Relaxed structures: Mo3WS4Se4

Superlattices of Mo3WS4Se4 and Mo3WTe4Se4 were built with (001) interfaces. Each has n planes of S and then n of Te, and n was varied. Indices refer to the conventional cell of the ordered crystal (Pm). Each stands free: its atoms and lattice relaxed, so the two kinds of layer share one in-plane lattice. The two pure crystals are given unstrained, in the same structure.

Mo3WS4Se4 (Pm), relaxed in HSE06+D3 (VASP):
{"group": "Pm", "cell": {"a": 5.528, "b": 3.2, "c": 12.867, "beta": 90.06}, "sites": [["Mo", "1a", 0.1562, 0, 0.7501], ["Mo", "1a", 0.8448, 0, 0.2499], ["Mo", "1b", 0.3448, 0.5, 0.2499], ["S", "1a", 0.1774, 0, 0.133], ["S", "1a", 0.8224, 0, 0.8674], ["S", "1b", 0.3223, 0.5, 0.6329], ["S", "1b", 0.6779, 0.5, 0.3667], ["Se", "1a", 0.1793, 0, 0.3818], ["Se", "1a", 0.8213, 0, 0.6177], ["Se", "1b", 0.3208, 0.5, 0.8826], ["Se", "1b", 0.6787, 0.5, 0.1179], ["W", "1b", 0.6542, 0.5, 0.7501]]}

Mo3WS4Se4 (Pm), relaxed in rev-vdW-DF2 (Quantum ESPRESSO):
{"group": "Pm", "cell": {"a": 5.589, "b": 3.235, "c": 12.794, "beta": 90.05}, "sites": [["Mo", "1a", 0.1555, 0, 0.7499], ["Mo", "1a", 0.8454, 0, 0.2502], ["Mo", "1b", 0.3454, 0.5, 0.2498], ["S", "1a", 0.1778, 0, 0.1309], ["S", "1a", 0.822, 0, 0.8694], ["S", "1b", 0.3219, 0.5, 0.6306], ["S", "1b", 0.6783, 0.5, 0.369], ["Se", "1a", 0.1803, 0, 0.3845], ["Se", "1a", 0.8203, 0, 0.6151], ["Se", "1b", 0.3199, 0.5, 0.8851], ["Se", "1b", 0.6797, 0.5, 0.1154], ["W", "1b", 0.6536, 0.5, 0.7502]]}

Mo3WS4Se4 (Pm), relaxed in r2SCAN+D3(BJ) (VASP):
{"group": "Pm", "cell": {"a": 5.59, "b": 3.235, "c": 12.752, "beta": 90.05}, "sites": [["Mo", "1a", 0.1558, 0, 0.7499], ["Mo", "1a", 0.8453, 0, 0.2501], ["Mo", "1b", 0.3453, 0.5, 0.2499], ["S", "1a", 0.1777, 0, 0.1318], ["S", "1a", 0.8216, 0, 0.8684], ["S", "1b", 0.3224, 0.5, 0.6314], ["S", "1b", 0.6782, 0.5, 0.3683], ["Se", "1a", 0.18, 0, 0.3838], ["Se", "1a", 0.8202, 0, 0.6161], ["Se", "1b", 0.3205, 0.5, 0.8842], ["Se", "1b", 0.6795, 0.5, 0.1162], ["W", "1b", 0.6535, 0.5, 0.7501]]}

Mo3WTe2S2Se4 (Pm), 2 + 2 superlattice, relaxed in HSE06+D3 (VASP):
{"group": "Pm", "cell": {"a": 5.67, "b": 3.283, "c": 13.415, "beta": 90.01}, "sites": [["Mo", "1a", 0.1814, 0, 0.2493], ["Mo", "1a", 0.8181, 0, 0.7501], ["Mo", "1b", 0.6814, 0.5, 0.2505], ["S", "1a", 0.847, 0, 0.14], ["S", "1b", 0.3471, 0.5, 0.3599], ["Se", "1a", 0.1517, 0, 0.6284], ["Se", "1a", 0.849, 0, 0.3746], ["Se", "1b", 0.3489, 0.5, 0.1252], ["Se", "1b", 0.6523, 0.5, 0.8719], ["Te", "1a", 0.1505, 0, 0.8916], ["Te", "1b", 0.6532, 0.5, 0.6085], ["W", "1b", 0.3196, 0.5, 0.7501]]}

Mo3WTe2S2Se4 (Pm), 2 + 2 superlattice, relaxed in rev-vdW-DF2 (Quantum ESPRESSO):
{"group": "Pm", "cell": {"a": 5.743, "b": 3.326, "c": 13.397, "beta": 90.01}, "sites": [["Mo", "1a", 0.1827, 0, 0.2493], ["Mo", "1a", 0.8167, 0, 0.7502], ["Mo", "1b", 0.6827, 0.5, 0.2505], ["S", "1a", 0.8483, 0, 0.1385], ["S", "1b", 0.3484, 0.5, 0.3614], ["Se", "1a", 0.1503, 0, 0.6269], ["Se", "1a", 0.8506, 0, 0.3764], ["Se", "1b", 0.3505, 0.5, 0.1235], ["Se", "1b", 0.6508, 0.5, 0.8734], ["Te", "1a", 0.1492, 0, 0.8943], ["Te", "1b", 0.6515, 0.5, 0.6057], ["W", "1b", 0.3183, 0.5, 0.75]]}

Mo3WTe2S2Se4 (Pm), 2 + 2 superlattice, relaxed in r2SCAN+D3(BJ) (VASP):
{"group": "Pm", "cell": {"a": 5.738, "b": 3.321, "c": 13.346, "beta": 90.01}, "sites": [["Mo", "1a", 0.1815, 0, 0.2493], ["Mo", "1a", 0.8178, 0, 0.7501], ["Mo", "1b", 0.6815, 0.5, 0.2505], ["S", "1a", 0.8471, 0, 0.139], ["S", "1b", 0.3473, 0.5, 0.3608], ["Se", "1a", 0.1518, 0, 0.6277], ["Se", "1a", 0.8493, 0, 0.3757], ["Se", "1b", 0.3491, 0.5, 0.1241], ["Se", "1b", 0.6517, 0.5, 0.8728], ["Te", "1a", 0.1507, 0, 0.8925], ["Te", "1b", 0.6526, 0.5, 0.6073], ["W", "1b", 0.3197, 0.5, 0.7501]]}

Mo3WTe2S2Se4 (Pm), 4 + 4 superlattice, relaxed in HSE06+D3 (VASP):
{"group": "Pm", "cell": {"a": 5.668, "b": 3.282, "c": 26.82, "beta": 91.58}, "sites": [["Mo", "1a", 0.1602, 0, 0.63], ["Mo", "1a", 0.1701, 0, 0.1189], ["Mo", "1a", 0.8277, 0, 0.8813], ["Mo", "1a", 0.8401, 0, 0.3697], ["Mo", "1b", 0.6616, 0.5, 0.6303], ["Mo", "1b", 0.6697, 0.5, 0.1192], ["S", "1a", 0.1702, 0, 0.9363], ["S", "1a", 0.8295, 0, 0.064], ["S", "1b", 0.3433, 0.5, 0.1741], ["S", "1b", 0.655, 0.5, 0.8259], ["Se", "1a", 0.1537, 0, 0.8187], ["Se", "1a", 0.1648, 0, 0.3086], ["Se", "1a", 0.8358, 0, 0.691], ["Se", "1a", 0.8451, 0, 0.1814], ["Se", "1b", 0.3205, 0.5, 0.5696], ["Se", "1b", 0.3279, 0.5, 0.0566], ["Se", "1b", 0.6714, 0.5, 0.9438], ["Se", "1b", 0.6808, 0.5, 0.4304], ["Te", "1a", 0.1823, 0, 0.4407], ["Te", "1a", 0.8172, 0, 0.5594], ["Te", "1b", 0.3368, 0.5, 0.7007], ["Te", "1b", 0.6656, 0.5, 0.2989], ["W", "1b", 0.3307, 0.5, 0.881], ["W", "1b", 0.3401, 0.5, 0.3695]]}

Mo3WTe2S2Se4 (Pm), 4 + 4 superlattice, relaxed in rev-vdW-DF2 (Quantum ESPRESSO):
{"group": "Pm", "cell": {"a": 5.739, "b": 3.326, "c": 26.725, "beta": 91.77}, "sites": [["Mo", "1a", 0.1586, 0, 0.6303], ["Mo", "1a", 0.1703, 0, 0.1184], ["Mo", "1a", 0.8278, 0, 0.8819], ["Mo", "1a", 0.8414, 0, 0.3694], ["Mo", "1b", 0.6609, 0.5, 0.6307], ["Mo", "1b", 0.6696, 0.5, 0.1186], ["S", "1a", 0.1712, 0, 0.9377], ["S", "1a", 0.8289, 0, 0.0627], ["S", "1b", 0.3442, 0.5, 0.1745], ["S", "1b", 0.6543, 0.5, 0.8256], ["Se", "1a", 0.153, 0, 0.8183], ["Se", "1a", 0.1649, 0, 0.3073], ["Se", "1a", 0.8356, 0, 0.6923], ["Se", "1a", 0.8462, 0, 0.1818], ["Se", "1b", 0.3186, 0.5, 0.5692], ["Se", "1b", 0.3266, 0.5, 0.055], ["Se", "1b", 0.6728, 0.5, 0.9454], ["Se", "1b", 0.6823, 0.5, 0.4307], ["Te", "1a", 0.185, 0, 0.442], ["Te", "1a", 0.8145, 0, 0.5579], ["Te", "1b", 0.3369, 0.5, 0.7026], ["Te", "1b", 0.665, 0.5, 0.2969], ["W", "1b", 0.3309, 0.5, 0.8817], ["W", "1b", 0.3405, 0.5, 0.3691]]}

Mo3WTe2S2Se4 (Pm), 4 + 4 superlattice, relaxed in r2SCAN+D3(BJ) (VASP):
{"group": "Pm", "cell": {"a": 5.734, "b": 3.321, "c": 26.638, "beta": 91.65}, "sites": [["Mo", "1a", 0.1586, 0, 0.6304], ["Mo", "1a", 0.1702, 0, 0.1185], ["Mo", "1a", 0.8278, 0, 0.8818], ["Mo", "1a", 0.8412, 0, 0.3694], ["Mo", "1b", 0.6605, 0.5, 0.6307], ["Mo", "1b", 0.6696, 0.5, 0.1187], ["S", "1a", 0.1711, 0, 0.9372], ["S", "1a", 0.8294, 0, 0.0631], ["S", "1b", 0.3435, 0.5, 0.1743], ["S", "1b", 0.6546, 0.5, 0.8258], ["Se", "1a", 0.1542, 0, 0.8186], ["Se", "1a", 0.1659, 0, 0.3078], ["Se", "1a", 0.8348, 0, 0.692], ["Se", "1a", 0.8455, 0, 0.1816], ["Se", "1b", 0.3191, 0.5, 0.5695], ["Se", "1b", 0.3273, 0.5, 0.0555], ["Se", "1b", 0.6718, 0.5, 0.9449], ["Se", "1b", 0.6814, 0.5, 0.4305], ["Te", "1a", 0.1844, 0, 0.441], ["Te", "1a", 0.8152, 0, 0.5588], ["Te", "1b", 0.3359, 0.5, 0.7017], ["Te", "1b", 0.6658, 0.5, 0.2978], ["W", "1b", 0.3312, 0.5, 0.8815], ["W", "1b", 0.3411, 0.5, 0.3691]]}

Mo3WTe4Se4 (Pm), relaxed in HSE06+D3 (VASP):
{"group": "Pm", "cell": {"a": 5.82, "b": 3.373, "c": 13.783, "beta": 90.08}, "sites": [["Mo", "1a", 0.1454, 0, 0.2496], ["Mo", "1a", 0.8537, 0, 0.7503], ["Mo", "1b", 0.6454, 0.5, 0.2504], ["Se", "1a", 0.1865, 0, 0.6342], ["Se", "1a", 0.8135, 0, 0.3655], ["Se", "1b", 0.3128, 0.5, 0.1345], ["Se", "1b", 0.6872, 0.5, 0.8659], ["Te", "1a", 0.1887, 0, 0.8855], ["Te", "1a", 0.81, 0, 0.1149], ["Te", "1b", 0.3109, 0.5, 0.3851], ["Te", "1b", 0.6902, 0.5, 0.6144], ["W", "1b", 0.3556, 0.5, 0.7497]]}

Mo3WTe4Se4 (Pm), relaxed in rev-vdW-DF2 (Quantum ESPRESSO):
{"group": "Pm", "cell": {"a": 5.9, "b": 3.423, "c": 13.758, "beta": 90.1}, "sites": [["Mo", "1a", 0.1423, 0, 0.2495], ["Mo", "1a", 0.8567, 0, 0.7504], ["Mo", "1b", 0.6424, 0.5, 0.2505], ["Se", "1a", 0.1894, 0, 0.6331], ["Se", "1a", 0.8107, 0, 0.3667], ["Se", "1b", 0.3098, 0.5, 0.1333], ["Se", "1b", 0.6901, 0.5, 0.867], ["Te", "1a", 0.1924, 0, 0.8881], ["Te", "1a", 0.8066, 0, 0.1121], ["Te", "1b", 0.3077, 0.5, 0.3879], ["Te", "1b", 0.6931, 0.5, 0.6116], ["W", "1b", 0.3586, 0.5, 0.7496]]}

Mo3WTe4Se4 (Pm), relaxed in r2SCAN+D3(BJ) (VASP):
{"group": "Pm", "cell": {"a": 5.893, "b": 3.417, "c": 13.722, "beta": 90.08}, "sites": [["Mo", "1a", 0.1428, 0, 0.2496], ["Mo", "1a", 0.8561, 0, 0.7503], ["Mo", "1b", 0.6429, 0.5, 0.2504], ["Se", "1a", 0.1893, 0, 0.634], ["Se", "1a", 0.8112, 0, 0.3661], ["Se", "1b", 0.3104, 0.5, 0.1339], ["Se", "1b", 0.6892, 0.5, 0.8664], ["Te", "1a", 0.192, 0, 0.8864], ["Te", "1a", 0.8072, 0, 0.1137], ["Te", "1b", 0.3081, 0.5, 0.3863], ["Te", "1b", 0.6925, 0.5, 0.6133], ["W", "1b", 0.3583, 0.5, 0.7497]]}
